Relaxed structures: Pt2CuIn

One point defect at a time was put into Pt2CuIn: Cu vacancy; In vacancy; Cu-on-Pt antisite. The perfect cell has 32 atoms. Its lattice was held, and the atoms relaxed.

A neutral Cu vacancy in Pt2CuIn (I4/mmm), 32-atom cell, relaxed in r2SCAN:
{"group": "I4/mmm", "cell": {"a": 8.126, "c": 14.937}, "sites": [["Cu", "2b", 0, 0, 0.5], ["Cu", "4c", 0, 0.5, 0], ["Cu", "8f", 0.25, 0.25, 0.25], ["In", "4d", 0, 0.5, 0.25], ["In", "4e", 0, 0, 0.2521], ["In", "8h", 0.24, 0.24, 0], ["Pt", "16n", 0, 0.2497, 0.378], ["Pt", "16n", 0, 0.2506, 0.1282]]}

A neutral Cu vacancy in Pt2CuIn (I4/mmm), 32-atom cell, relaxed in PBEsol:
{"group": "I4/mmm", "cell": {"a": 8.062, "c": 14.932}, "sites": [["Cu", "2b", 0, 0, 0.5], ["Cu", "4c", 0, 0.5, 0], ["Cu", "8f", 0.25, 0.25, 0.25], ["In", "4d", 0, 0.5, 0.25], ["In", "4e", 0, 0, 0.2523], ["In", "8h", 0.2398, 0.2398, 0], ["Pt", "16n", 0, 0.2499, 0.378], ["Pt", "16n", 0, 0.2505, 0.1282]]}

A neutral Cu vacancy in Pt2CuIn (I4/mmm), 32-atom cell, relaxed in r2SCAN+SOC:
{"group": "I4/mmm", "cell": {"a": 8.107, "c": 14.983}, "sites": [["Cu", "2b", 0, 0, 0.5], ["Cu", "4c", 0, 0.5, 0], ["Cu", "8f", 0.25, 0.25, 0.25], ["In", "4d", 0, 0.5, 0.25], ["In", "4e", 0, 0, 0.2522], ["In", "8h", 0.2397, 0.2397, 0], ["Pt", "16n", 0, 0.2498, 0.378], ["Pt", "16n", 0, 0.2505, 0.1283]]}

A neutral In vacancy in Pt2CuIn (I4/mmm), 32-atom cell, relaxed in r2SCAN:
{"group": "I4/mmm", "cell": {"a": 8.126, "c": 14.937}, "sites": [["Cu", "4d", 0, 0.5, 0.25], ["Cu", "4e", 0, 0, 0.2511], ["Cu", "8h", 0.2404, 0.2404, 0.5], ["In", "2a", 0, 0, 0], ["In", "4c", 0, 0.5, 0], ["In", "8f", 0.25, 0.25, 0.25], ["Pt", "16n", 0, 0.2424, 0.3775], ["Pt", "16n", 0, 0.2507, 0.124]]}

A neutral In vacancy in Pt2CuIn (I4/mmm), 32-atom cell, relaxed in PBEsol:
{"group": "I4/mmm", "cell": {"a": 8.062, "c": 14.932}, "sites": [["Cu", "4d", 0, 0.5, 0.25], ["Cu", "4e", 0, 0, 0.2511], ["Cu", "8h", 0.2412, 0.2412, 0.5], ["In", "2a", 0, 0, 0], ["In", "4c", 0, 0.5, 0], ["In", "8f", 0.25, 0.25, 0.25], ["Pt", "16n", 0, 0.2423, 0.3779], ["Pt", "16n", 0, 0.2508, 0.1241]]}

A neutral In vacancy in Pt2CuIn (I4/mmm), 32-atom cell, relaxed in r2SCAN+SOC:
{"group": "I4/mmm", "cell": {"a": 8.107, "c": 14.983}, "sites": [["Cu", "4d", 0, 0.5, 0.25], ["Cu", "4e", 0, 0, 0.251], ["Cu", "8h", 0.2403, 0.2403, 0.5], ["In", "2a", 0, 0, 0], ["In", "4c", 0, 0.5, 0], ["In", "8f", 0.25, 0.25, 0.25], ["Pt", "16n", 0, 0.2424, 0.3776], ["Pt", "16n", 0, 0.2507, 0.124]]}

A neutral Cu-on-Pt antisite in Pt2CuIn (I4/mmm), 32-atom cell, relaxed in r2SCAN:
{"group": "I-4m2", "cell": {"a": 8.126, "c": 14.937}, "sites": [["Cu", "2c", 0, 0.5, 0.25], ["Cu", "8i", 0, 0.2507, 0.6256], ["Cu", "8i", 0, 0.2521, 0.1249], ["In", "8i", 0, 0.2499, 0.874], ["In", "8i", 0, 0.2504, 0.3756], ["Pt", "2a", 0, 0, 0], ["Pt", "2b", 0, 0, 0.5], ["Pt", "2d", 0, 0.5, 0.75], ["Pt", "4e", 0, 0, 0.25], ["Pt", "4f", 0, 0.5, 0.0001], ["Pt", "8g", 0.2493, 0.2493, 0], ["Pt", "8h", 0.2443, 0.2557, 0.25]]}

A neutral Cu-on-Pt antisite in Pt2CuIn (I4/mmm), 32-atom cell, relaxed in PBEsol:
{"group": "I-4m2", "cell": {"a": 8.062, "c": 14.932}, "sites": [["Cu", "2c", 0, 0.5, 0.25], ["Cu", "8i", 0, 0.2503, 0.6256], ["Cu", "8i", 0, 0.2519, 0.1247], ["In", "8i", 0, 0.2498, 0.8741], ["In", "8i", 0, 0.251, 0.3755], ["Pt", "2a", 0, 0, 0], ["Pt", "2b", 0, 0, 0.5], ["Pt", "2d", 0, 0.5, 0.75], ["Pt", "4e", 0, 0, 0.2501], ["Pt", "4f", 0, 0.5, 0.5003], ["Pt", "8g", 0.2495, 0.2495, 0], ["Pt", "8h", 0.2447, 0.2553, 0.25]]}

A neutral Cu-on-Pt antisite in Pt2CuIn (I4/mmm), 32-atom cell, relaxed in r2SCAN+SOC:
{"group": "I-4m2", "cell": {"a": 8.107, "c": 14.983}, "sites": [["Cu", "2c", 0, 0.5, 0.25], ["Cu", "8i", 0, 0.2506, 0.6256], ["Cu", "8i", 0, 0.252, 0.1249], ["In", "8i", 0, 0.2499, 0.8741], ["In", "8i", 0, 0.2505, 0.3755], ["Pt", "2a", 0, 0, 0], ["Pt", "2b", 0, 0, 0.5], ["Pt", "2d", 0, 0.5, 0.75], ["Pt", "4e", 0, 0, 0.25], ["Pt", "4f", 0, 0.5, 0.0001], ["Pt", "8g", 0.2494, 0.2494, 0], ["Pt", "8h", 0.2447, 0.2553, 0.25]]}
